Trigonal RuZrMo4N6 from first principles

This crystal was built from HfZrMo4N6 (P3m1; itself made from MoN by substitution) by replacing Hf by Ru.

The geometry is from PBE (VASP, 520 eV cutoff) under symmetry constraints. Values from the machine-learned potential MACE-MPA-0 follow a separate relaxation.

Computing times, on virtual CPUs of a shared server
Method | k-points | One run
PBE (VASP) | 12×12×2 | not given
r2SCAN (GPAW) | 12×12×2 | 9.5 min on 8 CPUs
MACE-MPA-0 | n/a | under 1 s on 1 CPU
One run is the wall time to compute the 12-atom cell from scratch, at fixed geometry with those k-points, plus any analysis of its bands, orbitals and charges, which differs between methods.

A machine-learned potential finds that this structure, once disturbed, distorts and gains at least 11 meV per atom. The density of states is a broadened average over interpolated bands, and can be 20% or more from the value at the Fermi level itself.

Formation energy (eV/atom): PBE gives −0.373, MACE-MPA-0 gives −0.348
Volume per atom (Å³): PBE gives 10.42, MACE-MPA-0 gives 10.32
Bulk modulus (GPa): MACE-MPA-0 gives 313
Density of states within 0.4 eV of E_F (states/eV per atom): PBE gives 0.55

It has no band gap in PBE, and the states at the Fermi level are mainly Mo d and Ru d. Local-orbital WC in the program SIESTA disagrees on the formation energy, giving −0.748 eV/atom.

At 0 K, MACE-MPA-0 finds it unstable, with imaginary vibration in a supercell of 48 atoms (down to 129i cm⁻¹).

The crystal is trigonal (P3m1). Its primitive cell in fractional coordinates:
a, b, c = 2.909, 2.909, 17.06 Å; α, β, γ = 90°, 90°, 120°
N 0.6667 0.3333 0.0891
N 0.3333 0.6667 0.2525
N 0.6667 0.3333 0.413
N 0.3333 0.6667 0.5732
N 0.6667 0.3333 0.7388
N 0.3333 0.6667 0.9251
Zr 0 0 0.8328
Mo 0 0 0.0057
Mo 0 0 0.1715
Mo 0 0 0.3373
Mo 0 0 0.6597
Ru 0 0 0.5012